Relaxed structures: Cu8Hg4Sn4Te15I

A second I atom was put on Te sites at different distances from the first, in I-doped Cu2HgSnTe4. All runs used one cell of 32 atoms, in which the atoms and the lattice relaxed.

Cu8Hg4Sn4Te15I (Cm), relaxed in r2SCAN:
{"group": "Cm", "cell": {"a": 26.429, "b": 8.86, "c": 8.88, "beta": 109.12}, "sites": [["Cu", "4b", 0.1238, 0.2477, 0.3636], ["Cu", "4b", 0.124, 0.248, 0.8652], ["Cu", "4b", 0.3749, 0.2476, 0.6237], ["Cu", "4b", 0.3809, 0.235, 0.1355], ["Hg", "2a", 0.0039, 0.5, 0.5049], ["Hg", "2a", 0.2404, 0.5, 0.292], ["Hg", "2a", 0.2474, 0, 0.7473], ["Hg", "2a", 0.4988, 0.5, 0.998], ["I", "2a", 0.3262, 0.5, 0.0974], ["Sn", "2a", 0.0003, 0, 0.4992], ["Sn", "2a", 0.248, 0.5, 0.7533], ["Sn", "2a", 0.2514, 0, 0.2519], ["Sn", "2a", 0.4998, 0, 0.9989], ["Te", "2a", 0.0697, 0, 0.317], ["Te", "2a", 0.0699, 0, 0.8168], ["Te", "2a", 0.0715, 0.5, 0.3137], ["Te", "2a", 0.0723, 0.5, 0.8266], ["Te", "2a", 0.3206, 0, 0.0693], ["Te", "2a", 0.3207, 0, 0.5691], ["Te", "2a", 0.3235, 0.5, 0.5786], ["Te", "4b", 0.1758, 0.2486, 0.6655], ["Te", "4b", 0.1782, 0.2434, 0.1684], ["Te", "4b", 0.4286, 0.2465, 0.9261], ["Te", "4b", 0.4316, 0.2478, 0.4351]]}

Cu8Hg4Sn4Te15I (Cm), relaxed in PBEsol:
{"group": "Cm", "cell": {"a": 26.183, "b": 8.78, "c": 8.797, "beta": 109.2}, "sites": [["Cu", "4b", 0.124, 0.2484, 0.8665], ["Cu", "4b", 0.1241, 0.2483, 0.3651], ["Cu", "4b", 0.3752, 0.2475, 0.6239], ["Cu", "4b", 0.3798, 0.2384, 0.1335], ["Hg", "2a", 0.0034, 0.5, 0.5043], ["Hg", "2a", 0.2414, 0.5, 0.2873], ["Hg", "2a", 0.2481, 0, 0.7478], ["Hg", "2a", 0.4991, 0.5, 0.9987], ["I", "2a", 0.3256, 0.5, 0.0962], ["Sn", "2a", 0.0003, 0, 0.4995], ["Sn", "2a", 0.2481, 0.5, 0.7504], ["Sn", "2a", 0.2513, 0, 0.2519], ["Sn", "2a", 0.4998, 0, 0], ["Te", "2a", 0.0707, 0, 0.8197], ["Te", "2a", 0.0707, 0, 0.3172], ["Te", "2a", 0.0723, 0.5, 0.3175], ["Te", "2a", 0.0727, 0.5, 0.8255], ["Te", "2a", 0.3213, 0, 0.0687], ["Te", "2a", 0.3216, 0, 0.5718], ["Te", "2a", 0.3244, 0.5, 0.5769], ["Te", "4b", 0.1756, 0.2471, 0.6668], ["Te", "4b", 0.1774, 0.2448, 0.1686], ["Te", "4b", 0.4279, 0.2488, 0.9257], ["Te", "4b", 0.4306, 0.2467, 0.4334]]}

Cu4Hg2Sn2Te7I (P1), close pair, relaxed in r2SCAN:
32
Lattice="6.2592 -6.2696 -0.1281 -6.2562 -6.2673 -0.0029 0.1271 -6.3982 -12.686" pbc="T T T"
Sn 3.24 -15.766 -12.779
Hg 6.321 -12.627 -12.715
I -1.32 -14.245 -11.168
Te 1.701 -11.191 -11.002
Te -4.577 -11.037 -10.874
Te -1.502 -7.96 -10.844
Cu 0.028 -9.695 -9.757
Cu -2.925 -12.495 -9.604
Cu 3.271 -12.662 -9.537
Cu 0.233 -15.906 -9.401
I 2.048 -8.288 -8.66
Te 1.629 -14.145 -8.206
Te 4.948 -11.254 -8.17
Te -1.504 -10.982 -8.137
Sn 0.048 -12.595 -6.454
Hg 3.546 -9.825 -6.277
Hg -3.09 -9.455 -6.164
Sn 0.375 -6.66 -6.235
Te 1.452 -10.913 -4.664
Te 4.624 -7.732 -4.664
Te -1.68 -7.694 -4.465
Te 1.406 -4.601 -4.472
Cu -0.153 -9.373 -3.279
Cu 3.047 -6.177 -3.27
Cu -3.293 -6.194 -3.14
Cu -0.122 -3.005 -3.131
Te 1.604 -7.939 -2.014
Te -1.606 -10.972 -1.871
Te -4.806 -7.753 -1.76
Te -1.68 -4.629 -1.843
Hg 0.322 -6.012 -0.479
Sn 3.012 -3.182 -0.16

Cu4Hg2Sn2Te7I (P1), close pair, relaxed in PBEsol:
32
Lattice="6.1919 -6.1991 -0.1155 -6.1957 -6.2034 -0.0111 0.1026 -6.3265 -12.5582" pbc="T T T"
Sn 3.19 -15.606 -12.643
Hg 6.249 -12.483 -12.596
I -1.298 -14.033 -10.969
Te 1.637 -11.067 -10.842
Te -4.567 -10.932 -10.748
Te -1.499 -7.848 -10.728
Cu -0.017 -9.572 -9.629
Cu -2.9 -12.403 -9.543
Cu 0.156 -15.668 -9.37
Cu 3.214 -12.51 -9.433
I 1.992 -8.216 -8.553
Te 1.612 -14.009 -8.133
Te 4.869 -11.094 -8.103
Te -1.539 -10.87 -8.061
Sn 0.038 -12.461 -6.383
Hg 3.461 -9.679 -6.219
Sn 0.367 -6.561 -6.217
Hg -3.068 -9.352 -6.125
Te 1.441 -10.789 -4.592
Te 4.557 -7.657 -4.582
Te -1.655 -7.616 -4.437
Te 1.395 -4.55 -4.421
Cu -0.159 -9.281 -3.25
Cu 3.003 -6.117 -3.226
Cu -3.255 -6.14 -3.115
Cu -0.136 -2.993 -3.098
Te 1.574 -7.862 -2.005
Te -1.589 -10.872 -1.876
Te -4.77 -7.681 -1.783
Te -1.645 -4.62 -1.836
Hg 0.317 -5.983 -0.42
Sn 2.994 -3.135 -0.128

Cu4Hg2Sn2Te7I (P1), middle pair, relaxed in r2SCAN:
32
Lattice="6.2617 -6.2535 -0.1732 -6.2716 -6.2652 0.0026 0.1722 -6.4277 -12.7081" pbc="T T T"
Sn 3.279 -15.803 -12.874
Sn 3.241 -9.524 -12.774
Hg 6.39 -12.631 -12.747
Te -1.308 -14.288 -11.117
Te 1.708 -11.217 -11.124
Te -4.499 -11.073 -10.88
Te -1.476 -8.005 -10.886
Cu -2.78 -12.633 -9.793
Cu 0.058 -9.748 -9.809
Cu 3.256 -12.695 -9.661
Cu 0.148 -15.873 -9.637
I 2.02 -8.304 -8.665
Te 1.641 -14.209 -8.331
Te 5.044 -11.374 -8.326
Te -1.522 -11.015 -8.216
Sn 0.02 -12.673 -6.601
Hg 4.077 -9.541 -6.599
Hg -3.07 -9.488 -6.204
Sn 0.451 -6.693 -6.185
I 1.437 -10.9 -4.768
Te 4.614 -7.663 -4.658
Te -1.72 -7.667 -4.515
Te 1.382 -4.536 -4.488
Cu 2.999 -6.088 -3.257
Cu -0.301 -9.196 -3.079
Cu -0.123 -2.965 -3.1
Cu -3.21 -6.234 -3.012
Te 1.602 -7.879 -2.027
Te -1.655 -10.941 -1.823
Te -1.627 -4.627 -1.818
Te -4.809 -7.744 -1.715
Hg 0.035 -6.334 -0.253

Cu4Hg2Sn2Te7I (P1), middle pair, relaxed in PBEsol:
32
Lattice="6.1719 -6.2019 -0.1582 -6.1842 -6.2152 -0.0239 0.1287 -6.3889 -12.5822" pbc="T T T"
Sn 3.196 -15.696 -12.741
Hg 6.265 -12.53 -12.626
Sn 3.157 -9.454 -12.649
Te -1.339 -14.173 -10.983
Te 1.639 -11.152 -10.99
Te -4.503 -11.007 -10.759
Te -1.474 -7.938 -10.776
Cu -2.833 -12.574 -9.673
Cu -0.002 -9.697 -9.71
Cu 3.186 -12.599 -9.56
Cu 0.08 -15.753 -9.543
I 1.93 -8.299 -8.562
Te 1.592 -14.121 -8.286
Te 4.923 -11.28 -8.219
Te -1.575 -10.95 -8.154
Sn -0.006 -12.584 -6.532
Hg 3.897 -9.475 -6.49
Hg -3.04 -9.386 -6.186
Sn 0.498 -6.586 -6.156
I 1.435 -10.782 -4.682
Te 4.497 -7.607 -4.562
Te -1.649 -7.622 -4.506
Te 1.356 -4.455 -4.417
Cu -0.214 -9.211 -3.167
Cu 2.939 -6.026 -3.217
Cu -3.148 -6.165 -3.061
Cu -0.14 -2.913 -3.046
Te 1.564 -7.818 -2.022
Te -1.616 -10.856 -1.856
Te -4.732 -7.652 -1.756
Te -1.577 -4.615 -1.819
Hg 0.043 -6.295 -0.237

Cu4Hg2Sn2Te7I (Cm), far pair, relaxed in r2SCAN:
{"group": "Cm", "cell": {"a": 26.481, "b": 8.85, "c": 8.876, "beta": 107.89}, "sites": [["Cu", "4b", 0.1259, 0.2467, 0.8561], ["Cu", "4b", 0.1278, 0.2617, 0.3507], ["Cu", "4b", 0.3713, 0.2511, 0.629], ["Cu", "4b", 0.3825, 0.229, 0.1496], ["Hg", "2a", 0.0072, 0.5, 0.5184], ["Hg", "2a", 0.244, 0, 0.7442], ["Hg", "2a", 0.2453, 0.5, 0.3014], ["Hg", "2a", 0.4871, 0.5, 0.9352], ["I", "2a", 0.0645, 0, 0.2983], ["I", "2a", 0.3384, 0.5, 0.1428], ["Sn", "2a", 0.001, 0.5, 0.9972], ["Sn", "2a", 0.2438, 0.5, 0.7936], ["Sn", "2a", 0.2517, 0, 0.2506], ["Sn", "2a", 0.4962, 0.5, 0.5035], ["Te", "2a", 0.0703, 0.5, 0.3102], ["Te", "2a", 0.0715, 0, 0.8107], ["Te", "2a", 0.0761, 0.5, 0.8308], ["Te", "2a", 0.3179, 0.5, 0.5995], ["Te", "2a", 0.3198, 0, 0.5655], ["Te", "2a", 0.3202, 0, 0.0647], ["Te", "4b", 0.1748, 0.2496, 0.6474], ["Te", "4b", 0.1812, 0.2471, 0.1571], ["Te", "4b", 0.4267, 0.2399, 0.9291], ["Te", "4b", 0.4322, 0.2393, 0.4476]]}

Cu4Hg2Sn2Te7I (Cm), far pair, relaxed in PBEsol:
{"group": "Cm", "cell": {"a": 26.231, "b": 8.759, "c": 8.777, "beta": 107.93}, "sites": [["Cu", "4b", 0.1259, 0.256, 0.3491], ["Cu", "4b", 0.1265, 0.2468, 0.8565], ["Cu", "4b", 0.3715, 0.2519, 0.63], ["Cu", "4b", 0.3818, 0.2303, 0.1476], ["Hg", "2a", 0.0067, 0.5, 0.5188], ["Hg", "2a", 0.2445, 0, 0.744], ["Hg", "2a", 0.2457, 0.5, 0.2982], ["Hg", "2a", 0.4894, 0.5, 0.9416], ["I", "2a", 0.0665, 0, 0.2953], ["I", "2a", 0.338, 0.5, 0.1452], ["Sn", "2a", 0.001, 0.5, 0.9985], ["Sn", "2a", 0.2444, 0.5, 0.7967], ["Sn", "2a", 0.2515, 0, 0.2504], ["Sn", "2a", 0.4958, 0.5, 0.5021], ["Te", "2a", 0.071, 0.5, 0.3144], ["Te", "2a", 0.0728, 0, 0.8121], ["Te", "2a", 0.077, 0.5, 0.8307], ["Te", "2a", 0.3181, 0.5, 0.5996], ["Te", "2a", 0.3204, 0, 0.0621], ["Te", "2a", 0.3207, 0, 0.5684], ["Te", "4b", 0.1749, 0.2495, 0.6465], ["Te", "4b", 0.1804, 0.249, 0.1567], ["Te", "4b", 0.4263, 0.2425, 0.9286], ["Te", "4b", 0.4308, 0.2369, 0.446]]}
